Relaxed structures: V5MnRu4

Films of V5MnRu4 were cut with (110) or (101) faces. Each has the bulk's composition, and bare surfaces. Indices refer to the conventional cell of the ordered crystal (P4/mmm). On the cubic axes of the simpler crystal in which Mn and Ru aren't told apart, (110) is of the type {110} and (101) is of the type {510}. The in-plane lattice was held at the bulk's, and all atoms relaxed.

V5MnRu4 (P4/mmm), relaxed in PBEsol:
{"group": "P4/mmm", "cell": {"a": 2.936, "c": 14.819}, "sites": [["Mn", "1d", 0.5, 0.5, 0.5], ["Ru", "2h", 0.5, 0.5, 0.1008], ["Ru", "2h", 0.5, 0.5, 0.3051], ["V", "1a", 0, 0, 0], ["V", "2g", 0, 0, 0.2036], ["V", "2g", 0, 0, 0.4091]]}

The (110) surface of V5MnRu4 (P4/mmm), 8.3 Å film, relaxed in r2SCAN:
40
Lattice="14.8826 0 0 0 4.177 0 0 0 19.2343" pbc="T T F"
V 0 2.088 6.363
V 3.027 2.088 6.366
V 11.856 2.088 6.366
V 6.063 2.088 6.522
V 8.82 2.088 6.522
Ru 1.489 0 6.584
Ru 4.468 0 6.61
Ru 10.415 0 6.61
Ru 13.394 0 6.584
Mn 7.441 0 6.757
V 0 0 8.517
V 3.012 0 8.507
V 6.059 0 8.548
V 8.824 0 8.548
V 11.871 0 8.507
Ru 1.491 2.088 8.547
Ru 13.392 2.088 8.547
Ru 4.479 2.088 8.576
Mn 7.441 2.088 8.586
Ru 10.403 2.088 8.576
Mn 7.441 0 10.649
Ru 1.491 0 10.687
Ru 4.479 0 10.659
Ru 10.403 0 10.659
Ru 13.392 0 10.687
V 0 2.088 10.717
V 3.012 2.088 10.728
V 6.059 2.088 10.687
V 8.824 2.088 10.687
V 11.871 2.088 10.728
Mn 7.441 2.088 12.477
Ru 1.489 2.088 12.65
Ru 4.468 2.088 12.624
Ru 10.415 2.088 12.624
Ru 13.394 2.088 12.65
V 6.063 0 12.712
V 8.82 0 12.712
V 0 0 12.872
V 3.027 0 12.869
V 11.856 0 12.869

The (110) surface of V5MnRu4 (P4/mmm), 8.3 Å film, relaxed in PBEsol:
40
Lattice="14.8192 0 0 0 4.1524 0 0 0 19.2343" pbc="T T F"
V 0 2.076 6.393
V 3.009 2.076 6.393
V 11.81 2.076 6.393
V 6.036 2.076 6.548
V 8.783 2.076 6.548
Ru 1.484 0 6.594
Ru 4.457 0 6.622
Ru 10.362 0 6.622
Ru 13.335 0 6.594
Mn 7.41 0 6.764
V 0 0 8.533
V 2.997 0 8.519
V 11.822 0 8.519
Ru 1.485 2.076 8.548
Ru 13.334 2.076 8.548
V 6.034 0 8.558
V 8.785 0 8.558
Ru 4.464 2.076 8.581
Mn 7.41 2.076 8.591
Ru 10.355 2.076 8.581
Mn 7.41 0 10.643
Ru 1.485 0 10.686
Ru 4.464 0 10.653
Ru 10.355 0 10.653
Ru 13.334 0 10.686
V 0 2.076 10.701
V 2.997 2.076 10.715
V 6.034 2.076 10.676
V 8.785 2.076 10.676
V 11.822 2.076 10.715
Mn 7.41 2.076 12.47
Ru 1.484 2.076 12.641
Ru 4.457 2.076 12.612
Ru 10.362 2.076 12.612
Ru 13.335 2.076 12.641
V 6.036 0 12.687
V 8.783 0 12.687
V 0 0 12.842
V 3.009 0 12.841
V 11.81 0 12.841

The (101) surface of V5MnRu4 (P4/mmm), 11.5 Å film, relaxed in r2SCAN:
40
Lattice="15.1728 0 0 0 2.9536 0 0 0 24.0056" pbc="T T F"
V 8.436 0 6.736
Ru 1.12 1.477 6.686
V 12.017 0 7.05
Ru 4.269 1.477 7.228
V 14.502 0 7.536
Mn 7.094 1.477 7.81
Ru 10.036 1.477 7.891
V 2.512 0 7.995
V 5.492 0 8.841
Ru 12.813 1.477 8.837
V 8.243 0 9.412
Ru 0.63 1.477 9.371
V 10.885 0 9.873
Ru 3.59 1.477 9.921
V 14.022 0 10.527
Mn 6.466 1.477 10.612
V 1.802 0 11.014
Ru 9.322 1.477 11.273
V 4.801 0 11.704
Ru 12.231 1.477 11.728
V 7.492 0 12.301
Ru 0.061 1.477 12.278
Ru 2.97 1.477 12.733
V 10.491 0 12.991
Mn 5.827 1.477 13.394
V 13.443 0 13.479
V 1.408 0 14.133
Ru 8.703 1.477 14.084
V 4.049 0 14.594
Ru 11.663 1.477 14.635
V 6.801 0 15.165
Ru 14.653 1.477 15.169
V 9.781 0 16.01
Ru 2.257 1.477 16.114
Mn 5.199 1.477 16.196
V 12.963 0 16.47
Ru 8.024 1.477 16.778
V 0.276 0 16.956
V 3.857 0 17.269
Ru 11.173 1.477 17.32

The (101) surface of V5MnRu4 (P4/mmm), 11.5 Å film, relaxed in PBEsol:
40
Lattice="15.1072 0 0 0 2.9362 0 0 0 24.0056" pbc="T T F"
V 8.333 0 6.742
Ru 1.12 1.468 6.731
V 11.873 0 7.105
Ru 4.278 1.468 7.255
V 14.442 0 7.58
Mn 7.051 1.468 7.815
Ru 9.965 1.468 7.907
V 2.522 0 8.019
Ru 12.753 1.468 8.846
V 5.468 0 8.879
V 8.21 0 9.43
Ru 0.633 1.468 9.374
V 10.85 0 9.896
Ru 3.58 1.468 9.934
V 13.961 0 10.533
Mn 6.443 1.468 10.618
V 1.79 0 11.018
Ru 9.283 1.468 11.271
V 4.781 0 11.711
Ru 12.176 1.468 11.725
V 7.459 0 12.294
Ru 0.064 1.468 12.28
Ru 2.957 1.468 12.734
V 10.449 0 12.987
Mn 5.797 1.468 13.388
V 13.386 0 13.472
V 1.39 0 14.109
Ru 8.66 1.468 14.071
V 4.03 0 14.575
Ru 11.607 1.468 14.632
V 6.772 0 15.126
Ru 14.594 1.468 15.16
V 9.718 0 15.987
Ru 2.275 1.468 16.098
Mn 5.189 1.468 16.191
V 12.905 0 16.425
Ru 7.962 1.468 16.75
V 0.367 0 16.9
V 3.907 0 17.263
Ru 11.12 1.468 17.275
